Relaxed structures: Pt5Se8Te2

In Pt5Se8Te2, one Se atom in 24 (site 3 of 4) was replaced by P, S or Br. All runs used one cell of 45 atoms, in which the atoms and the lattice relaxed.

Pt5Se8Te2 (P-3m1), relaxed in r2SCAN+D3(BJ) (our DFT code):
{"group": "P-3m1", "cell": {"a": 3.8, "c": 25.832}, "sites": [["Pt", "1a", 0, 0, 0], ["Pt", "2c", 0, 0, 0.2101], ["Pt", "2c", 0, 0, 0.4033], ["Se", "2d", "1/3", "2/3", 0.049], ["Se", "2d", "1/3", "2/3", 0.2607], ["Se", "2d", "1/3", "2/3", 0.452], ["Se", "2d", "1/3", "2/3", 0.6454], ["Te", "2d", "1/3", "2/3", 0.8456]]}

Pt5Se8Te2 (P-3m1), relaxed in rVV10 (our DFT code):
{"group": "P-3m1", "cell": {"a": 3.891, "c": 25.924}, "sites": [["Pt", "1a", 0, 0, 0], ["Pt", "2c", 0, 0, 0.2089], ["Pt", "2c", 0, 0, 0.4031], ["Se", "2d", "1/3", "2/3", 0.0499], ["Se", "2d", "1/3", "2/3", 0.2604], ["Se", "2d", "1/3", "2/3", 0.4526], ["Se", "2d", "1/3", "2/3", 0.6465], ["Te", "2d", "1/3", "2/3", 0.8477]]}

Pt5Se8Te2 (P-3m1), relaxed in BEEF-vdW (VASP):
{"group": "P-3m1", "cell": {"a": 3.851, "c": 27.615}, "sites": [["Pt", "1a", 0, 0, 0], ["Pt", "2c", 0, 0, 0.2122], ["Pt", "2c", 0, 0, 0.4041], ["Se", "2d", "1/3", "2/3", 0.0467], ["Se", "2d", "1/3", "2/3", 0.2605], ["Se", "2d", "1/3", "2/3", 0.4506], ["Se", "2d", "1/3", "2/3", 0.6425], ["Te", "2d", "1/3", "2/3", 0.841]]}

Pt5Se8Te2 (P-3m1), relaxed in r2SCAN+D3(BJ)-ATM (our DFT code):
{"group": "P-3m1", "cell": {"a": 3.796, "c": 26.504}, "sites": [["Pt", "1a", 0, 0, 0], ["Pt", "2c", 0, 0, 0.2122], ["Pt", "2c", 0, 0, 0.4041], ["Se", "2d", "1/3", "2/3", 0.0479], ["Se", "2d", "1/3", "2/3", 0.2617], ["Se", "2d", "1/3", "2/3", 0.4517], ["Se", "2d", "1/3", "2/3", 0.6436], ["Te", "2d", "1/3", "2/3", 0.8424]]}

Pt5Se8Te2 (P-3m1), relaxed in HSE06+D3(BJ) (our DFT code):
{"group": "P-3m1", "cell": {"a": 3.781, "c": 23.936}, "sites": [["Pt", "1a", 0, 0, 0], ["Pt", "2c", 0, 0, 0.2074], ["Pt", "2c", 0, 0, 0.4026], ["Se", "2d", "1/3", "2/3", 0.0518], ["Se", "2d", "1/3", "2/3", 0.2606], ["Se", "2d", "1/3", "2/3", 0.4539], ["Se", "2d", "1/3", "2/3", 0.6487], ["Te", "2d", "1/3", "2/3", 0.8514]]}

P substituting for Se (site 3 of 4) in Pt5Se8Te2 (P-3m1), 1 in 24, relaxed in r2SCAN+D3(BJ) (our DFT code):
{"group": "P31m", "cell": {"a": 6.571, "c": 25.827}, "sites": [["P", "1a", 0, 0, 0.743], ["Pt", "3c", 0, 0.3279, 0.7853], ["Pt", "3c", 0, 0.3333, 0.405], ["Pt", "3c", 0, 0.3333, 0.211], ["Pt", "3c", 0, 0.3334, 0.9978], ["Pt", "3c", 0, 0.3338, 0.5994], ["Se", "1a", 0, 0, 0.3562], ["Se", "1a", 0, 0, 0.5507], ["Se", "1a", 0, 0, 0.9487], ["Se", "2b", "1/3", "2/3", 0.3562], ["Se", "2b", "1/3", "2/3", 0.5506], ["Se", "2b", "1/3", "2/3", 0.7355], ["Se", "2b", "1/3", "2/3", 0.9486], ["Se", "3c", 0, 0.6667, 0.4538], ["Se", "3c", 0, 0.6668, 0.2617], ["Se", "3c", 0, 0.6679, 0.0469], ["Se", "3c", 0, 0.6699, 0.6483], ["Te", "1a", 0, 0, 0.1552], ["Te", "2b", "1/3", "2/3", 0.1551], ["Te", "3c", 0, 0.6713, 0.8421]]}

P substituting for Se (site 3 of 4) in Pt5Se8Te2 (P-3m1), 1 in 24, relaxed in rVV10 (our DFT code):
{"group": "P31m", "cell": {"a": 6.732, "c": 25.825}, "sites": [["P", "1a", 0, 0, 0.746], ["Pt", "3c", 0, 0.3262, 0.7887], ["Pt", "3c", 0, 0.3332, 0.2086], ["Pt", "3c", 0, 0.3333, 0.9986], ["Pt", "3c", 0, 0.3333, 0.4039], ["Pt", "3c", 0, 0.3337, 0.5986], ["Se", "1a", 0, 0, 0.354], ["Se", "1a", 0, 0, 0.5491], ["Se", "1a", 0, 0, 0.9483], ["Se", "2b", "1/3", "2/3", 0.354], ["Se", "2b", "1/3", "2/3", 0.5489], ["Se", "2b", "1/3", "2/3", 0.7378], ["Se", "2b", "1/3", "2/3", 0.9486], ["Se", "3c", 0, 0.6666, 0.4537], ["Se", "3c", 0, 0.6668, 0.2603], ["Se", "3c", 0, 0.6677, 0.0487], ["Se", "3c", 0, 0.6692, 0.6487], ["Te", "1a", 0, 0, 0.1517], ["Te", "2b", "1/3", "2/3", 0.1518], ["Te", "3c", 0, 0.6694, 0.8465]]}

P substituting for Se (site 3 of 4) in Pt5Se8Te2 (P-3m1), 1 in 24, relaxed in BEEF-vdW (VASP):
{"group": "P31m", "cell": {"a": 6.664, "c": 27.471}, "sites": [["P", "1a", 0, 0, 0.7439], ["Pt", "3c", 0, 0.3273, 0.7829], ["Pt", "3c", 0, 0.3333, 0.4059], ["Pt", "3c", 0, 0.3333, 0.9973], ["Pt", "3c", 0, 0.3333, 0.213], ["Pt", "3c", 0, 0.3337, 0.5993], ["Se", "1a", 0, 0, 0.3591], ["Se", "1a", 0, 0, 0.5527], ["Se", "1a", 0, 0, 0.9503], ["Se", "2b", "1/3", "2/3", 0.3591], ["Se", "2b", "1/3", "2/3", 0.5524], ["Se", "2b", "1/3", "2/3", 0.7351], ["Se", "2b", "1/3", "2/3", 0.9502], ["Se", "3c", 0, 0.6667, 0.4528], ["Se", "3c", 0, 0.6667, 0.2616], ["Se", "3c", 0, 0.6676, 0.0443], ["Se", "3c", 0, 0.6688, 0.6461], ["Te", "1a", 0, 0, 0.1595], ["Te", "2b", "1/3", "2/3", 0.1594], ["Te", "3c", 0, 0.6723, 0.8376]]}

P substituting for Se (site 3 of 4) in Pt5Se8Te2 (P-3m1), 1 in 24, relaxed in r2SCAN+D3(BJ)-ATM (our DFT code):
{"group": "P31m", "cell": {"a": 6.567, "c": 26.38}, "sites": [["P", "1a", 0, 0, 0.7416], ["Pt", "3c", 0, 0.328, 0.7829], ["Pt", "3c", 0, 0.3333, 0.4058], ["Pt", "3c", 0, "1/3", 0.2131], ["Pt", "3c", 0, 0.3334, 0.9974], ["Pt", "3c", 0, 0.3338, 0.5992], ["Se", "1a", 0, 0, 0.3579], ["Se", "1a", 0, 0, 0.5514], ["Se", "1a", 0, 0, 0.9493], ["Se", "2b", "1/3", "2/3", 0.3579], ["Se", "2b", "1/3", "2/3", 0.5513], ["Se", "2b", "1/3", "2/3", 0.734], ["Se", "2b", "1/3", "2/3", 0.9492], ["Se", "3c", 0, 0.6667, 0.4538], ["Se", "3c", 0, 0.6668, 0.2629], ["Se", "3c", 0, 0.6677, 0.0456], ["Se", "3c", 0, 0.6697, 0.6472], ["Te", "1a", 0, 0, 0.1582], ["Te", "2b", "1/3", "2/3", 0.1581], ["Te", "3c", 0, 0.6717, 0.8389]]}

P substituting for Se (site 3 of 4) in Pt5Se8Te2 (P-3m1), 1 in 24, relaxed in HSE06+D3(BJ) (our DFT code):
{"group": "P31m", "cell": {"a": 6.539, "c": 23.903}, "sites": [["P", "1a", 0, 0, 0.7433], ["Pt", "3c", 0, 0.3289, 0.7896], ["Pt", "3c", 0, 0.3333, 0.4037], ["Pt", "3c", 0, 0.3334, 0.2074], ["Pt", "3c", 0, 0.3337, 0.9987], ["Pt", "3c", 0, 0.334, 0.5994], ["Se", "1a", 0, 0, 0.3522], ["Se", "1a", 0, 0, 0.5481], ["Se", "1a", 0, 0, 0.9465], ["Se", "2b", "1/3", "2/3", 0.3522], ["Se", "2b", "1/3", "2/3", 0.5481], ["Se", "2b", "1/3", "2/3", 0.7371], ["Se", "2b", "1/3", "2/3", 0.9467], ["Se", "3c", 0, 0.6668, 0.4552], ["Se", "3c", 0, 0.667, 0.2608], ["Se", "3c", 0, 0.6685, 0.0504], ["Se", "3c", 0, 0.6711, 0.6512], ["Te", "1a", 0, 0, 0.1485], ["Te", "2b", "1/3", "2/3", 0.1484], ["Te", "3c", 0, 0.6707, 0.849]]}

S substituting for Se (site 3 of 4) in Pt5Se8Te2 (P-3m1), 1 in 24, relaxed in r2SCAN+D3(BJ) (our DFT code):
{"group": "P31m", "cell": {"a": 6.569, "c": 25.899}, "sites": [["Pt", "3c", 0, 0.3286, 0.788], ["Pt", "3c", 0, 0.3332, 0.9992], ["Pt", "3c", 0, 0.3333, 0.2108], ["Pt", "3c", 0, 0.3334, 0.404], ["Pt", "3c", 0, 0.3337, 0.5976], ["S", "1a", 0, 0, 0.7422], ["Se", "1a", 0, 0, 0.3553], ["Se", "1a", 0, 0, 0.5491], ["Se", "1a", 0, 0, 0.95], ["Se", "2b", "1/3", "2/3", 0.3552], ["Se", "2b", "1/3", "2/3", 0.5488], ["Se", "2b", "1/3", "2/3", 0.7377], ["Se", "2b", "1/3", "2/3", 0.9502], ["Se", "3c", 0, 0.6662, 0.0482], ["Se", "3c", 0, 0.6666, 0.4527], ["Se", "3c", 0, 0.6666, 0.2613], ["Se", "3c", 0, 0.6669, 0.6463], ["Te", "1a", 0, 0, 0.1549], ["Te", "2b", "1/3", "2/3", 0.155], ["Te", "3c", 0, 0.6624, 0.8436]]}

S substituting for Se (site 3 of 4) in Pt5Se8Te2 (P-3m1), 1 in 24, relaxed in rVV10 (our DFT code):
{"group": "P31m", "cell": {"a": 6.729, "c": 25.887}, "sites": [["Pt", "3c", 0, 0.3283, 0.7901], ["Pt", "3c", 0, 0.3332, 0.9991], ["Pt", "3c", 0, 0.3333, 0.2088], ["Pt", "3c", 0, 0.3334, 0.4036], ["Pt", "3c", 0, 0.3337, 0.5979], ["S", "1a", 0, 0, 0.7435], ["Se", "1a", 0, 0, 0.3538], ["Se", "1a", 0, 0, 0.5485], ["Se", "1a", 0, 0, 0.9489], ["Se", "2b", "1/3", "2/3", 0.3538], ["Se", "2b", "1/3", "2/3", 0.5481], ["Se", "2b", "1/3", "2/3", 0.7387], ["Se", "2b", "1/3", "2/3", 0.949], ["Se", "3c", 0, 0.6662, 0.0492], ["Se", "3c", 0, 0.6665, 0.4533], ["Se", "3c", 0, 0.6666, 0.2604], ["Se", "3c", 0, 0.6668, 0.6477], ["Te", "1a", 0, 0, 0.152], ["Te", "2b", "1/3", "2/3", 0.152], ["Te", "3c", 0, 0.6623, 0.8466]]}

S substituting for Se (site 3 of 4) in Pt5Se8Te2 (P-3m1), 1 in 24, relaxed in BEEF-vdW (VASP):
{"group": "P31m", "cell": {"a": 6.656, "c": 27.721}, "sites": [["Pt", "3c", 0, 0.3283, 0.7857], ["Pt", "3c", 0, 0.3333, 0], ["Pt", "3c", 0, 0.3333, 0.2126], ["Pt", "3c", 0, 0.3333, 0.4047], ["Pt", "3c", 0, 0.3336, 0.5965], ["S", "1a", 0, 0, 0.7425], ["Se", "1a", 0, 0, 0.3582], ["Se", "1a", 0, 0, 0.5502], ["Se", "1a", 0, 0, 0.9532], ["Se", "2b", "1/3", "2/3", 0.3582], ["Se", "2b", "1/3", "2/3", 0.55], ["Se", "2b", "1/3", "2/3", 0.7376], ["Se", "2b", "1/3", "2/3", 0.9533], ["Se", "3c", 0, 0.6664, 0.0466], ["Se", "3c", 0, 0.6666, 0.4512], ["Se", "3c", 0, 0.6666, 0.2609], ["Se", "3c", 0, 0.6667, 0.643], ["Te", "1a", 0, 0, 0.1595], ["Te", "2b", "1/3", "2/3", 0.1595], ["Te", "3c", 0, 0.6618, 0.8386]]}

S substituting for Se (site 3 of 4) in Pt5Se8Te2 (P-3m1), 1 in 24, relaxed in r2SCAN+D3(BJ)-ATM (our DFT code):
{"group": "P31m", "cell": {"a": 6.561, "c": 26.569}, "sites": [["Pt", "3c", 0, 0.3286, 0.7856], ["Pt", "3c", 0, 0.3333, 0.9996], ["Pt", "3c", 0, 0.3333, 0.2128], ["Pt", "3c", 0, 0.3334, 0.4047], ["Pt", "3c", 0, 0.3337, 0.5968], ["S", "1a", 0, 0, 0.7409], ["Se", "1a", 0, 0, 0.357], ["Se", "1a", 0, 0, 0.5493], ["Se", "1a", 0, 0, 0.9515], ["Se", "2b", "1/3", "2/3", 0.357], ["Se", "2b", "1/3", "2/3", 0.549], ["Se", "2b", "1/3", "2/3", 0.7363], ["Se", "2b", "1/3", "2/3", 0.9517], ["Se", "3c", 0, 0.6663, 0.0475], ["Se", "3c", 0, 0.6666, 0.4524], ["Se", "3c", 0, 0.6666, 0.2623], ["Se", "3c", 0, 0.6669, 0.6445], ["Te", "1a", 0, 0, 0.158], ["Te", "2b", "1/3", "2/3", 0.1581], ["Te", "3c", 0, 0.6623, 0.8401]]}

S substituting for Se (site 3 of 4) in Pt5Se8Te2 (P-3m1), 1 in 24, relaxed in HSE06+D3(BJ) (our DFT code):
{"group": "P31m", "cell": {"a": 6.539, "c": 23.937}, "sites": [["Pt", "3c", 0, 0.3284, 0.7914], ["Pt", "3c", 0, 0.3329, 0.9993], ["Pt", "3c", 0, 0.3332, 0.2074], ["Pt", "3c", 0, 0.3333, 0.4031], ["Pt", "3c", 0, 0.3338, 0.5983], ["S", "1a", 0, 0, 0.7428], ["Se", "1a", 0, 0, 0.3516], ["Se", "1a", 0, 0, 0.5472], ["Se", "1a", 0, 0, 0.9472], ["Se", "2b", "1/3", "2/3", 0.3516], ["Se", "2b", "1/3", "2/3", 0.5468], ["Se", "2b", "1/3", "2/3", 0.7384], ["Se", "2b", "1/3", "2/3", 0.9475], ["Se", "3c", 0, 0.6661, 0.0512], ["Se", "3c", 0, 0.6665, 0.4545], ["Se", "3c", 0, 0.6665, 0.2607], ["Se", "3c", 0, 0.6672, 0.6498], ["Te", "1a", 0, 0, 0.1483], ["Te", "2b", "1/3", "2/3", 0.1484], ["Te", "3c", 0, 0.6626, 0.8501]]}

Br substituting for Se (site 3 of 4) in Pt5Se8Te2 (P-3m1), 1 in 24, relaxed in r2SCAN+D3(BJ) (our DFT code):
{"group": "P31m", "cell": {"a": 6.577, "c": 26.173}, "sites": [["Br", "1a", 0, 0, 0.7368], ["Pt", "3c", 0, 0.3334, 0.5917], ["Pt", "3c", 0, 0.3334, 0.4005], ["Pt", "3c", 0, 0.3337, 0.2097], ["Pt", "3c", 0, 0.3354, 0.0027], ["Pt", "3c", 0, 0.3404, 0.7967], ["Se", "1a", 0, 0, 0.3523], ["Se", "1a", 0, 0, 0.5436], ["Se", "1a", 0, 0, 0.9533], ["Se", "2b", "1/3", "2/3", 0.3524], ["Se", "2b", "1/3", "2/3", 0.5438], ["Se", "2b", "1/3", "2/3", 0.7461], ["Se", "2b", "1/3", "2/3", 0.9545], ["Se", "3c", 0, 0.6645, 0.64], ["Se", "3c", 0, 0.6665, 0.4486], ["Se", "3c", 0, 0.6668, 0.2596], ["Se", "3c", 0, 0.6692, 0.051], ["Te", "1a", 0, 0, 0.1546], ["Te", "2b", "1/3", "2/3", 0.1547], ["Te", "3c", 0, 0.6731, 0.8516]]}

Br substituting for Se (site 3 of 4) in Pt5Se8Te2 (P-3m1), 1 in 24, relaxed in rVV10 (our DFT code):
{"group": "P31m", "cell": {"a": 6.739, "c": 26.121}, "sites": [["Br", "1a", 0, 0, 0.7349], ["Pt", "3c", 0, 0.3334, 0.5938], ["Pt", "3c", 0, 0.3335, 0.4015], ["Pt", "3c", 0, 0.3337, 0.2087], ["Pt", "3c", 0, 0.3355, 0.0018], ["Pt", "3c", 0, 0.3408, 0.7955], ["Se", "1a", 0, 0, 0.3522], ["Se", "1a", 0, 0, 0.5446], ["Se", "1a", 0, 0, 0.9512], ["Se", "2b", "1/3", "2/3", 0.3523], ["Se", "2b", "1/3", "2/3", 0.5447], ["Se", "2b", "1/3", "2/3", 0.7439], ["Se", "2b", "1/3", "2/3", 0.9525], ["Se", "3c", 0, 0.6637, 0.643], ["Se", "3c", 0, 0.6665, 0.4507], ["Se", "3c", 0, 0.6668, 0.2598], ["Se", "3c", 0, 0.6691, 0.0512], ["Te", "1a", 0, 0, 0.1525], ["Te", "2b", "1/3", "2/3", 0.1527], ["Te", "3c", 0, 0.673, 0.8515]]}

Br substituting for Se (site 3 of 4) in Pt5Se8Te2 (P-3m1), 1 in 24, relaxed in BEEF-vdW (VASP):
{"group": "P31m", "cell": {"a": 6.666, "c": 28.182}, "sites": [["Br", "1a", 0, 0, 0.7422], ["Pt", "3c", 0, 0.3334, 0.5866], ["Pt", "3c", 0, 0.3334, 0.3974], ["Pt", "3c", 0, 0.3336, 0.2104], ["Pt", "3c", 0, 0.3351, 0.0046], ["Pt", "3c", 0, 0.3403, 0.8024], ["Se", "1a", 0, 0, 0.3518], ["Se", "1a", 0, 0, 0.5411], ["Se", "1a", 0, 0, 0.9581], ["Se", "2b", "1/3", "2/3", 0.3519], ["Se", "2b", "1/3", "2/3", 0.5412], ["Se", "2b", "1/3", "2/3", 0.755], ["Se", "2b", "1/3", "2/3", 0.959], ["Se", "3c", 0, 0.6658, 0.6324], ["Se", "3c", 0, 0.6666, 0.4431], ["Se", "3c", 0, 0.6668, 0.2577], ["Se", "3c", 0, 0.6692, 0.0505], ["Te", "1a", 0, 0, 0.1583], ["Te", "2b", "1/3", "2/3", 0.1583], ["Te", "3c", 0, 0.6749, 0.8542]]}

Br substituting for Se (site 3 of 4) in Pt5Se8Te2 (P-3m1), 1 in 24, relaxed in r2SCAN+D3(BJ)-ATM (our DFT code):
{"group": "P31m", "cell": {"a": 6.57, "c": 26.789}, "sites": [["Br", "1a", 0, 0, 0.7368], ["Pt", "3c", 0, 0.3334, 0.5908], ["Pt", "3c", 0, 0.3334, 0.4007], ["Pt", "3c", 0, 0.3336, 0.2115], ["Pt", "3c", 0, 0.3351, 0.0021], ["Pt", "3c", 0, 0.3404, 0.7961], ["Se", "1a", 0, 0, 0.3535], ["Se", "1a", 0, 0, 0.5436], ["Se", "1a", 0, 0, 0.9539], ["Se", "2b", "1/3", "2/3", 0.3536], ["Se", "2b", "1/3", "2/3", 0.5438], ["Se", "2b", "1/3", "2/3", 0.7466], ["Se", "2b", "1/3", "2/3", 0.9549], ["Se", "3c", 0, 0.6649, 0.6382], ["Se", "3c", 0, 0.6665, 0.4479], ["Se", "3c", 0, 0.6668, 0.2605], ["Se", "3c", 0, 0.669, 0.0496], ["Te", "1a", 0, 0, 0.1574], ["Te", "2b", "1/3", "2/3", 0.1575], ["Te", "3c", 0, 0.6737, 0.8499]]}

Br substituting for Se (site 3 of 4) in Pt5Se8Te2 (P-3m1), 1 in 24, relaxed in HSE06+D3(BJ) (our DFT code):
{"group": "P31m", "cell": {"a": 6.55, "c": 24.169}, "sites": [["Br", "1a", 0, 0, 0.736], ["Pt", "3c", 0, 0.3331, 0.5938], ["Pt", "3c", 0, 0.3335, 0.4008], ["Pt", "3c", 0, 0.3341, 0.2074], ["Pt", "3c", 0, 0.3366, 0.0024], ["Pt", "3c", 0, 0.3398, 0.7967], ["Se", "1a", 0, 0, 0.3499], ["Se", "1a", 0, 0, 0.5428], ["Se", "1a", 0, 0, 0.9497], ["Se", "2b", "1/3", "2/3", 0.35], ["Se", "2b", "1/3", "2/3", 0.543], ["Se", "2b", "1/3", "2/3", 0.7435], ["Se", "2b", "1/3", "2/3", 0.9512], ["Se", "3c", 0, 0.6637, 0.6448], ["Se", "3c", 0, 0.6665, 0.4516], ["Se", "3c", 0, 0.667, 0.2601], ["Se", "3c", 0, 0.6702, 0.0534], ["Te", "1a", 0, 0, 0.1491], ["Te", "2b", "1/3", "2/3", 0.1491], ["Te", "3c", 0, 0.6725, 0.8553]]}
